Trigonal CaPdP2O6 from first principles

CaPdP2O6 was derived from SrPdBi2O6 (R3) by replacing Sr by Ca, then replacing Bi by P.

We optimised the atoms and lattice with plane-wave PBEsol in our DFT code, keeping the symmetry. We then ran the hybrid HSE06 (VASP) on the result. For comparison we relaxed it with the machine-learned potential MACE-MPA-0.

Computing times, on virtual CPUs of a shared Intel Xeon server
Method | k-points | One run
PBEsol (our DFT code) | 6×6×6 | 64 s on 1 CPU
r2SCAN (our DFT code) | 6×6×6 | 60 s on 1 CPU
HISS (our DFT code) | 3×3×3 | 80 s on 1 CPU
HSE06 (VASP) | 3×3×3 | not given
MACE-MPA-0 | n/a | under 1 s on 1 CPU
One run is the wall time to compute the 10-atom cell from scratch, at fixed geometry with those k-points, plus any analysis of its bands, orbitals and charges, which differs between methods.

An atom moved by 1.6 Å as the cell relaxed, so its bonds may not be those that it was built with. A machine-learned potential finds that this structure, once disturbed, distorts and gains at least 188 meV per atom. The formation energy's elemental references include orthorhombic P.

The crystal is trigonal (R3). Its primitive cell in POSCAR format:
CaPdP2O6
1.0
2.8503 1.6456 5.3597
-2.8503 1.6456 5.3597
0 -3.2912 5.3597
O Ca Pd P
6 1 1 2
Direct
0.1136 0.6306 0.3024
0.6306 0.3024 0.1136
0.3024 0.1136 0.6306
0.0763 0.5569 0.8791
0.5569 0.8791 0.0763
0.8791 0.0763 0.5569
0.0828 0.0828 0.0828
0.5066 0.5066 0.5066
0.8362 0.8362 0.8362
0.37 0.37 0.37

Method | Band gap (eV) | Formation energy (eV/atom) | Volume per atom (Å³) | Harmonic-mean electron mass (m_e)
PBEsol | 0.76 | −1.902 | 15.08 | 0.659
HSE06 | 2.42 | n/a | n/a | n/a
MACE-MPA-0 | n/a | −2.033 | 18.20 | n/a

In PBEsol the gap is indirect; the valence edge is mainly Pd d. The hybrid HISS in our DFT code disagrees on the band gap, giving 3.42 eV. Local-orbital WC in the program SIESTA disagrees on the volume per atom, giving 13.63 Å³.

At 0 K, PBEsol finds it unstable against strain.